Relaxed structures: AgLiTa2S6

In AgLiTa2S6, every Li atom was replaced by K or Cu. Each began in the structure of AgLiTa2S6, and the atoms and the lattice relaxed within its symmetry.

AgLiTa2S6 (Cmmm), unstable to distortion according to a learned potential, relaxed in optB88-vdW (SIESTA):
{"group": "Cmmm", "cell": {"a": 9.176, "b": 9.196, "c": 4.761}, "sites": [["Ag", "2d", 0, 0, 0.5], ["Li", "2c", 0, 0.5, 0.5], ["S", "4f", 0.25, 0.25, 0.5], ["S", "4g", 0.1595, 0, 0], ["S", "4i", 0, 0.3421, 0], ["Ta", "4e", 0.25, 0.25, 0]]}

AgKTa2S6 (Cmmm), unstable to distortion according to a learned potential, relaxed in PBEsol (GPAW):
{"group": "Cmmm", "cell": {"a": 9.195, "b": 9.321, "c": 4.793}, "sites": [["Ag", "2d", 0, 0, 0.5], ["K", "2c", 0, 0.5, 0.5], ["S", "4f", 0.25, 0.25, 0.5], ["S", "4g", 0.1637, 0, 0], ["S", "4i", 0, 0.3178, 0], ["Ta", "4e", 0.25, 0.25, 0]]}

AgKTa2S6 (Cmmm), unstable to distortion according to a learned potential, relaxed in optB88-vdW (SIESTA):
{"group": "Cmmm", "cell": {"a": 9.267, "b": 9.406, "c": 4.848}, "sites": [["Ag", "2d", 0, 0, 0.5], ["K", "2c", 0, 0.5, 0.5], ["S", "4f", 0.25, 0.25, 0.5], ["S", "4g", 0.1676, 0, 0], ["S", "4i", 0, 0.3173, 0], ["Ta", "4e", 0.25, 0.25, 0]]}

AgCuTa2S6 (Cmmm), unstable to distortion according to a learned potential, relaxed in PBEsol (GPAW):
{"group": "Cmmm", "cell": {"a": 9.116, "b": 9.125, "c": 4.614}, "sites": [["Ag", "2d", 0, 0, 0.5], ["Cu", "2c", 0, 0.5, 0.5], ["S", "4f", 0.25, 0.25, 0.5], ["S", "4g", 0.1504, 0.5, 0], ["S", "4i", 0, 0.1556, 0], ["Ta", "4e", 0.25, 0.25, 0]]}

AgCuTa2S6 (Cmmm), unstable to distortion according to a learned potential, relaxed in optB88-vdW (SIESTA):
{"group": "Cmmm", "cell": {"a": 9.226, "b": 9.245, "c": 4.665}, "sites": [["Ag", "2d", 0, 0, 0.5], ["Cu", "2c", 0, 0.5, 0.5], ["S", "4f", 0.25, 0.25, 0.5], ["S", "4g", 0.1547, 0.5, 0], ["S", "4i", 0, 0.16, 0], ["Ta", "4e", 0.25, 0.25, 0]]}
